Relaxed structures: LiPt2S3

The amount of Co in LiPt2S3 was varied, by putting it in place of one Pt atom (4-fold site) in cells of 24 and 12 atoms. In each cell the atoms and the lattice relaxed.

Co substituting for Pt (4-fold site) in LiPt2S3 (R-3m), 12.5% Co, spin-polarized, relaxed in PBEsol (GPAW):
{"group": "C2/m", "cell": {"a": 12.195, "b": 6.933, "c": 11.409, "beta": 113.36}, "sites": [["Co", "2d", 0, 0.5, 0.5], ["Li", "4i", 0.0971, 0, 0.7928], ["Li", "4i", 0.114, 0.5, 0.2893], ["Pt", "2a", 0, 0, 0], ["Pt", "2b", 0, 0.5, 0], ["Pt", "2c", 0, 0, 0.5], ["Pt", "4e", 0.25, 0.25, 0], ["Pt", "4f", 0.25, 0.25, 0.5], ["S", "4i", 0.1261, 0.5, 0.8855], ["S", "4i", 0.1266, 0, 0.3869], ["S", "8j", 0.1212, 0.2677, 0.6066], ["S", "8j", 0.1279, 0.245, 0.113]]}

Co substituting for Pt (4-fold site) in LiPt2S3 (R-3m), 25% Co, spin-polarized, relaxed in PBEsol (GPAW):
{"group": "C2/m", "cell": {"a": 11.624, "b": 6.82, "c": 6.393, "beta": 120.37}, "sites": [["Co", "2c", 0, 0, 0.5], ["Li", "4i", 0.1636, 0.5, 0.2655], ["Pt", "2d", 0, 0.5, 0.5], ["Pt", "4e", 0.25, 0.25, 0], ["S", "4i", 0.2364, 0.5, 0.7411], ["S", "8j", 0.0182, 0.233, 0.7528]]}
